Computed properties of PbCaTi2O6 (Cmcm)

This crystal was derived from SrCaTi2O6 (Cmcm) by replacing Sr by Pb.

The geometry is from PBEsol (Quantum ESPRESSO, 40 Ry cutoff) under symmetry constraints. Single-point runs followed with the hybrid HSEsol (VASP). Values from the machine-learned potential MACE-MPA-0 and LAK (VASP) follow a separate relaxation.

Computing times, on virtual CPUs of a shared server
Method | k-points | One run
PBEsol (Quantum ESPRESSO) | 4×4×3 | 2.6 min on 4 CPUs
LAK (VASP) | 4×4×3 | not given
HSEsol (VASP) | 2×2×2 | not given
MACE-MPA-0 | n/a | under 1 s on 1 CPU
One run is the wall time to compute the 20-atom cell from scratch, at fixed geometry with those k-points, plus any analysis of its bands, orbitals and charges, which differs between methods.

A machine-learned potential finds that this structure, once disturbed, distorts and gains at least 32 meV per atom. Spin-orbit coupling is left out of the properties listed below, though the crystal holds Pb.

Orthorhombic, Cmcm (No. 63), with a = 7.713 Å, b = 7.775 Å, c = 7.731 Å
O 8e (0.228, 0, 0), 8f (0, 0.718, 0.039), 8g (0.209, 0.258, 1/4)
Ca 4c (0, 0.488, 1/4)
Ti 8d (1/4, 1/4, 0)
Pb 4c (0, 0.008, 3/4)

Ca has 4 O at 2.41 Å.

At 0 K, MACE-MPA-0 finds it unstable, with imaginary vibration at the zone centre (down to 170i cm⁻¹).

Property | Method and value
Band gap (eV) | PBEsol gives 1.18, HSEsol gives 2.21, LAK gives 1.78
Formation energy (eV/atom) | PBEsol gives −2.814, MACE-MPA-0 gives −2.851, LAK gives −3.054
Volume per atom (Å³) | PBEsol gives 11.59, MACE-MPA-0 gives 12.06, LAK gives 12.02
Harmonic-mean hole mass (m_e) | PBEsol gives 0.50, LAK gives 0.56

In PBEsol the gap is direct; the valence edge is mainly O p and Pb s; the conduction edge is mainly Ti d.